Cu2AgNi3O6 (C2/m)

Cu2AgNi3O6 was derived from CuFeO2 (R-3m) by replacing Fe by Ni, then replacing 33.3% of the Cu by Ag in an ordered pattern.

The geometry is from r2SCAN (VASP, 520 eV cutoff) under symmetry constraints. Values from PBEsol (VASP) and the machine-learned potential CHGNet 0.3.0 follow a separate relaxation.

Computing times, on virtual CPUs of a shared Intel Xeon server
Method | k-points | One run
r2SCAN (VASP) | 8×8×6 | not given
PBEsol (VASP) | 8×8×6 | not given
HSE06 (VASP) | 5×5×4 | not given
CHGNet 0.3.0 | n/a | under 1 s on 1 CPU
PBEsol+DMFT (w2dynamics) | 8×8×6 | 8.2 min on 16 CPUs
One run is the wall time to compute the 12-atom cell from scratch, at fixed geometry with those k-points, plus any analysis of its bands, orbitals and charges, which differs between methods. DMFT's k-points and times are for primitive cells, which can have fewer atoms, and one run covers its bands and all the iterations of its loop.

r2SCAN tends to overstate a metal's moments. The density of states is a broadened average over interpolated bands, and can be 20% or more from the value at the Fermi level itself. The spins were started parallel, and another order may lie lower.

Property | r2SCAN | PBEsol | CHGNet 0.3.0
Formation energy (eV/atom) | −0.909 | −0.716 | n/a
Spin moment per atom (μB) | 0.25 | 0.23 | n/a
Volume per atom (Å³) | 10.63 | 10.44 | 11.33
Bulk modulus (GPa) | n/a | n/a | 103
Density of states within 0.4 eV of E_F (states/eV per atom) | 0.37 | 0.48 | n/a

It has no band gap in r2SCAN, and the states at the Fermi level are mainly Ni d and O p. Dynamical mean-field theory (PBEsol+DMFT in w2dynamics; U = 8.9 eV and J = 0.93 eV on Ni d; a static U of 8 eV on O p) describes the paramagnet at 600 K. Such results depend on U and J, and some true Mott insulators stay metals. The paramagnet is a metal whose quasiparticles are damped, so its mass enhancement is rough. It has a mass enhancement of 3.4 and unscreened d moments of up to 1.5 μB.

At 0 K, CHGNet 0.3.0 finds no imaginary vibration in a supercell of 48 atoms. Its r2SCAN energy of mixing from CuNiO2 and AgNiO2 in the R-3m structure is +9 meV/atom.

The crystal is monoclinic, C2/m (No. 12), with a = 5.064 Å, b = 8.705 Å, c = 6.000 Å, β = 105.2°. Its sites are O 8j (0.102, 0.332, 0.317), 4i (0.125, 0, 0.347); Ni 2d (0, 1/2, 1/2), 4h (0, 0.169, 1/2); Ag 2a (0, 0, 0); Cu 4g (0, 0.331, 0).